Crystal record: Ru3WO8 (Immm)

This crystal was built from IrO2 (P42/mnm) by replacing 25% of the Ir by W in an ordered pattern, then replacing Ir by Ru.

r2SCAN: meta-GGA DFT (our DFT code), gave the structure
PBEsol: plane-wave DFT (our DFT code), relaxed for itself
PBEsol+SOC: plane-wave DFT (VASP), at the r2SCAN geometry
SevenNet-l3i5: machine-learned potential, relaxed for itself

Computing times, on virtual CPUs of a shared AMD EPYC server
Method | k-points | One run
r2SCAN (our DFT code) | 7×7×7 | 57 s on 1 CPU
PBEsol (our DFT code) | 7×7×7 | 33 s on 1 CPU
PBEsol+SOC (VASP) | 7×7×7 | not given
MS-B86bl (VASP) | 7×7×7 | not given
r2SCAN+D3(BJ)-ATM (our DFT code) | 7×7×7 | 33 s on 1 CPU
HSE06 (our DFT code) | 7×7×7 | 45 s on 8 CPUs
HSE12 (our DFT code) | 7×7×7 | 45 s on 8 CPUs
SevenNet-l3i5 | n/a | under 1 s on 1 CPU
One run is the wall time to compute the 12-atom cell from scratch, at fixed geometry with those k-points, plus any analysis of its bands, orbitals and charges, which differs between methods.

The density of states is a broadened average over interpolated bands, and can be 20% or more from the value at the Fermi level itself.

data_Ru3WO8
_symmetry_space_group_name_H-M 'Immm'
_symmetry_Int_Tables_number 71
_cell_length_a 5.821
_cell_length_b 6.583
_cell_length_c 6.719
_cell_angle_alpha 90
_cell_angle_beta 90
_cell_angle_gamma 90
loop_
_atom_site_label
_atom_site_fract_x
_atom_site_fract_y
_atom_site_fract_z
O1 0 0.2989 0
O2 0 0.2145 0.5
O3 0.233 0 0.2009
W1 0 0 0
Ru1 0.5 0 0
Ru2 0.2348 0 0.5

Property | Method and value
Formation energy (eV/atom) | r2SCAN gives −1.472, PBEsol gives −1.378
Volume per atom (Å³) | r2SCAN gives 10.73, PBEsol gives 10.57, SevenNet-l3i5 gives 11.20
Bulk modulus (GPa) | PBEsol gives 274, SevenNet-l3i5 gives 255
Density of states within 0.4 eV of E_F (states/eV per atom) | r2SCAN gives 0.44, PBEsol gives 0.50, PBEsol+SOC gives 0.49
Shear modulus (GPa) | PBEsol gives 92, SevenNet-l3i5 gives 63
Debye temperature from elasticity (K) | PBEsol gives 515, SevenNet-l3i5 gives 432

It has no band gap in r2SCAN, and the states at the Fermi level are mainly Ru d and O p.

At 0 K, r2SCAN finds it unstable, with imaginary vibration at the zone centre (down to 192i cm⁻¹).